Magnetic moments of Sr4HfCr3O12 (Cmmm)

The starting structure is that of Sr4HfTi3O12 (Cmmm), with Ti replaced by Cr.

Method
VASP relaxed the atoms and the lattice in PBE+U, with PBE PAW potentials (O, Cr_pv, Sr_sv, Hf_pv), a 520 eV cutoff, Gaussian smearing of 0.05 eV, U = 3.7 eV on Cr d and 3×3×6 k-points along the computed cell's own vectors. r2SCAN was run once at that geometry, with no U, from the same starting spins. Its potential for Cr has the 3p shell in the core. The spins are collinear and spin–orbit coupling is left out, so no moment has an orbital part. An atom's moment is the part within a sphere round it, so the atoms' moments needn't add up to the cell's. In a test, such moments on V to Ni lay typically 0.2 to 0.4 μB from measured ordered moments. In a test, a search of spin orders like the one below ended with antiparallel spins for three in four known antiferromagnets, and with parallel ones for seven in eight ferromagnets.

Computing times, on virtual CPUs of a shared server
Method | k-points | Work | Runs | Total CPU time
PBE+U (VASP) | 3×3×6 | 1 cell of 20 atoms, relaxed | 19 | 16 h
r2SCAN (VASP) | 3×3×6 | 1 cell of 20 atoms, fixed geometry | 1 | 41 min
A total includes any relaxation, mostly from another method's geometry, and further runs for band edges, spin states, other properties or references, whose cells and meshes can differ.

A machine-learned potential finds that the relaxed structure, once disturbed, distorts and gains about 6 meV per atom or more. The PBE+U formation energy is against the pure elements, each relaxed by the same method but with no U on Cr. It includes the fitted corrections of Wang et al. (2021) that the Materials Project uses: −0.687 eV for each O and −1.999 eV for each Cr. In a test on known compounds, such values lay typically 0.05 eV per atom from measured enthalpies, and over 0.18 in one case of ten. It doesn't show whether the crystal is stable against other compounds.

Structure
The crystal is orthorhombic, Cmmm (No. 65), with a = 7.813 Å, b = 15.705 Å, c = 4.020 Å. These and the sites are of the conventional cell, and the computed one has 20 atoms.

Element | Site | Position | Spin moment in PBE+U (μB) | Spin moment in r2SCAN (μB)
O | 4i | 0, 0.3726, 0 | −0.05 | −0.03
O | 4i | 0, 0.1315, 0 | −0.04 | −0.01
O | 4e | 1/4, 1/4, 0 | −0.04 | −0.06
O | 4g | 0.2622, 0, 0 | 0.02 | 0.02
O | 4j | 0, 0.2516, 1/2 | 0.03 | −0.02
O | 2c | 0, 1/2, 1/2 | 0.05 | 0.01
O | 2d | 0, 0, 1/2 | 0.02 | 0.01
Cr | 4i | 0, 0.2516, 0 | 2.03 | 2.00
Cr | 2b | 0, 1/2, 0 | −2.04 | −1.99
Sr | 8q | 0.2582, 0.1320, 1/2 | 0.00 | 0.00
Hf | 2a | 0, 0, 0 | 0.00 | 0.00

Results
Property | Method and value
Net spin moment of the 20-atom cell | PBE+U gives 2.00 μB, r2SCAN gives 1.90 μB
Formation energy | PBE+U gives −2.874 eV/atom
Volume | PBE+U gives 12.33 Å³ per atom

In PBE+U the state given has antiparallel spins that don't cancel, and a gap at the computed k-points. Its spins started with sizes of 4 μB on Cr. The crystal was first relaxed from a start with parallel spins, and two other patterns of signs were then tried at that geometry. The lower lay 14 meV per atom of Cr below the first state, so it was relaxed in its turn and is the one given. The first had parallel spins, with a net moment of 6.20 μB for this cell. An order that wasn't tried may lie lower. The relaxation kept the symmetry of the atoms and their starting spins. Any distortions of under 0.02 Å were then averaged out.